Relaxed structures: Au2SnSb2

In Au2SnSb2, every Au atom was replaced by Cu or Ag. Each began in the structure of Au2SnSb2, and the atoms and the lattice relaxed within its symmetry.

Cu2SnSb2 (R-3m), unstable to distortion according to a learned potential, relaxed in PBEsol (VASP):
{"group": "R-3m", "cell": {"a": 3.988, "c": 22.47}, "sites": [["Cu", "6c", 0, 0, 0.3949], ["Sb", "6c", 0, 0, 0.2144], ["Sn", "3a", 0, 0, 0]]}

Ag2SnSb2 (R-3m), unstable to distortion according to a learned potential, relaxed in PBEsol (VASP):
{"group": "R-3m", "cell": {"a": 4.219, "c": 23.063}, "sites": [["Ag", "6c", 0, 0, 0.3953], ["Sb", "6c", 0, 0, 0.2076], ["Sn", "3a", 0, 0, 0]]}

Ag2SnSb2 (R-3m), held on the lattice of Au2SnSb2, relaxed in r2SCAN (VASP):
{"group": "R-3m", "cell": {"a": 4.149, "c": 24.229}, "sites": [["Ag", "6c", 0, 0, 0.3963], ["Sb", "6c", 0, 0, 0.2049], ["Sn", "3a", 0, 0, 0]]}

Ag2SnSb2 (R-3m), held on the lattice of Au2SnSb2, relaxed in PBEsol (VASP):
{"group": "R-3m", "cell": {"a": 4.117, "c": 23.995}, "sites": [["Ag", "6c", 0, 0, 0.3964], ["Sb", "6c", 0, 0, 0.2064], ["Sn", "3a", 0, 0, 0]]}
